CsNa2TlCl4 (P2/m)

This crystal was built from CsK2TlCl4 (P2/m) by replacing K by Na.

We optimised the atoms and lattice with plane-wave r2SCAN in our DFT code, keeping the symmetry. For comparison we relaxed it with the hybrid HSE06 (VASP), PBEsol (our DFT code) and the machine-learned potential PET-OMat-S.

Computing times, on virtual CPUs of a shared AMD EPYC server
Method | k-points | One run
r2SCAN (our DFT code) | 4×6×4 | 48 s on 1 CPU
PBEsol (our DFT code) | 4×6×4 | 30 s on 1 CPU
HSE06 (VASP) | 2×4×2 | not given
HSE06 (our DFT code) | 2×4×2 | 49 s on 1 CPU
PET-OMat-S | n/a | under 1 s on 1 CPU
One run is the wall time to compute the 8-atom cell from scratch, at fixed geometry with those k-points, plus any analysis of its bands, orbitals and charges, which differs between methods. Semilocal runs correct the energies, forces and stresses of HSE06 (VASP) and HSE06 (our DFT code) for a coarse k-mesh, and a single run's time leaves them out.

Spin-orbit coupling is left out of the properties listed below, though the crystal holds Tl. The HSE06 k-mesh is coarse, which can put its gap about 0.05 eV off.

Monoclinic, P2/m (No. 10), with a = 7.384 Å, b = 4.248 Å, c = 7.823 Å, β = 108.2°
Cl 2m (0.246, 0, 0.708), 2n (0.277, 1/2, 0.300)
Na 1f (0, 1/2, 1/2), 1g (1/2, 0, 1/2)
Cs 1a (0, 0, 0)
Tl 1e (1/2, 1/2, 0)

Cs has 6 Cl at 3.33 to 3.35 Å; Na has 6 Cl at 2.84 to 2.94 Å; Tl has 6 Cl at 3.25 to 3.26 Å.

At 0 K, r2SCAN finds no imaginary vibration at the zone centre.

Band gap (eV): r2SCAN gives 3.97, HSE06 gives 4.64, PBEsol gives 3.50
Formation energy (eV/atom): r2SCAN gives −1.857, HSE06 gives −1.696, PBEsol gives −1.637, PET-OMat-S gives −1.756
Volume per atom (Å³): r2SCAN gives 29.14, HSE06 gives 30.01, PBEsol gives 28.45, PET-OMat-S gives 30.51
Mean static permittivity: r2SCAN gives 13.2, PBEsol gives 13.6
Bulk modulus (GPa): PBEsol gives 21, PET-OMat-S gives 18
Harmonic-mean electron mass (m_e): HSE06 gives 0.632, PBEsol gives 0.615
Harmonic-mean hole mass (m_e): r2SCAN gives 1.38, HSE06 gives 1.39, PBEsol gives 1.35

In r2SCAN the gap is indirect; the valence edge is mainly Cl p and Tl s; the conduction edge is mainly Tl p.